Relaxed structures: Fe7PtNi6

The amount of Co in Fe7PtNi6 was varied, by putting it in place of one Ni atom (site 2 of 3) in cells of 28 and 14 atoms. In each cell the atoms and the lattice relaxed.

Fe7PtNi6 (P4/mmm), spin-polarized, relaxed in LDA (VASP):
{"group": "P4/mmm", "cell": {"a": 2.485, "c": 24.493}, "sites": [["Fe", "1a", 0, 0, 0], ["Fe", "2g", 0, 0, 0.14], ["Fe", "2g", 0, 0, 0.2799], ["Fe", "2g", 0, 0, 0.4196], ["Ni", "2h", 0.5, 0.5, 0.07], ["Ni", "2h", 0.5, 0.5, 0.2099], ["Ni", "2h", 0.5, 0.5, 0.3499], ["Pt", "1d", 0.5, 0.5, 0.5]]}

Fe7PtNi6 (P4/mmm), spin-polarized, relaxed in HSE06 (our DFT code) (doubtful):
{"group": "P4/mmm", "cell": {"a": 2.679, "c": 23.874}, "sites": [["Fe", "1a", 0, 0, 0], ["Fe", "2g", 0, 0, 0.1395], ["Fe", "2g", 0, 0, 0.2791], ["Fe", "2g", 0, 0, 0.4196], ["Ni", "2h", 0.5, 0.5, 0.0699], ["Ni", "2h", 0.5, 0.5, 0.2092], ["Ni", "2h", 0.5, 0.5, 0.3467], ["Pt", "1d", 0.5, 0.5, 0.5]]}

Co substituting for Ni (site 2 of 3) in Fe7PtNi6 (P4/mmm), 8.33% Co, spin-polarized, relaxed in PBEsol (our DFT code):
28
Lattice="-2.5332 2.5332 0 -2.5332 -2.5332 0 2.5332 0 24.5024" pbc="T T T"
Ni -1.267 -1.267 1.703
Ni -1.267 1.267 1.702
Fe -2.533 0 3.424
Fe 0 0 3.424
Ni -1.267 -1.267 5.144
Ni -1.267 1.267 5.145
Fe -2.533 0 6.867
Fe 0 0 6.867
Ni -1.267 -1.267 8.586
Ni -1.267 1.267 8.586
Fe -2.533 0 10.304
Fe 0 0 10.304
Pt -1.267 -1.267 12.266
Pt -1.267 1.267 12.265
Fe -2.533 0 14.226
Fe 0 0 14.226
Ni -1.267 -1.267 15.94
Ni -1.267 1.267 15.944
Fe -2.533 0 17.66
Fe 0 0 17.66
Co -1.267 -1.267 19.354
Ni -1.267 1.267 19.354
Fe -2.533 0 21.044
Fe 0 0 21.044
Ni -1.267 -1.267 22.766
Ni -1.267 1.267 22.762
Fe -2.533 0 24.485
Fe 0 0 24.485

Co substituting for Ni (site 2 of 3) in Fe7PtNi6 (P4/mmm), 16.7% Co, spin-polarized, relaxed in PBEsol (our DFT code):
14
Lattice="2.5352 0 0 0 2.5352 0 0 0 24.4518" pbc="T T T"
Ni 1.268 1.268 1.692
Fe 0 0 3.411
Ni 1.268 1.268 5.128
Fe 0 0 6.847
Ni 1.268 1.268 8.565
Fe 0 0 10.282
Pt 1.268 1.268 12.244
Fe 0 0 14.201
Ni 1.268 1.268 15.921
Fe 0 0 17.634
Co 1.268 1.268 19.32
Fe 0 0 21.001
Ni 1.268 1.268 22.711
Fe 0 0 24.432

Co substituting for Ni (site 2 of 3) in Fe7PtNi6 (P4/mmm), 16.7% Co, spin-polarized, relaxed in LDA (VASP):
14
Lattice="2.484 0 0 0 2.484 0 0 0 24.3334" pbc="T T T"
Ni 1.242 1.242 1.662
Fe 0 0 3.38
Ni 1.242 1.242 5.094
Fe 0 0 6.809
Ni 1.242 1.242 8.526
Fe 0 0 10.235
Pt 1.242 1.242 12.205
Fe 0 0 14.172
Ni 1.242 1.242 15.88
Fe 0 0 17.594
Co 1.242 1.242 19.228
Fe 0 0 20.86
Ni 1.242 1.242 22.571
Fe 0 0 24.285
